Trigonal Ge2ScSbTe5 from first principles

Ge2ScSbTe5 was modelled from Ge2BiSbTe5 (R3m; itself made from Ge2Bi2Te5 by substitution) by replacing Bi by Sc.

Method
The geometry is from rev-vdW-DF2 (VASP, 500 eV cutoff) under symmetry constraints.

Computing times, on virtual CPUs of a shared server
Method | k-points | One run
rev-vdW-DF2 (VASP) | 8×8×8 | 3 min on 8 CPUs
One run is the wall time to compute the 9-atom cell from scratch, at fixed geometry with those k-points, plus any analysis of its bands, orbitals and charges, which differs between methods.

Spin-orbit coupling is left out of the properties listed below, though the crystal holds Te.

Structure
The crystal is trigonal (R3m). Its primitive cell in POSCAR format:
Ge2ScSbTe5
1.0
2.0921 3.6237 0
-2.0921 3.6237 0
0 -2.4158 17.7897
Ge Sb Te Sc
2 1 5 1
Direct
0.909 0.909 0.727
0.5069 0.5069 0.5206
0.0996 0.0996 0.2988
0.3932 0.3932 0.1797
0.2006 0.2006 0.6019
0.7992 0.7992 0.3974
0.997 0.997 0.9911
0.6025 0.6025 0.8075
0.692 0.692 0.076

Sc has 6 Te at 2.85 to 3.04 Å; Ge has 6 Te at 2.81 to 3.29 Å; Sb has 6 Te at 2.99 to 3.21 Å.

Stability
At 0 K, local-orbital rev-vdW-DF2 in the program CP2K finds no imaginary vibration at the zone centre.

Properties
Property | rev-vdW-DF2
Band gap (eV) | 0.14
Formation energy (eV/atom) | −0.389
Volume per atom (Å³) | 29.97

The rev-vdW-DF2 gap is so narrow that the bands may be crossed or inverted.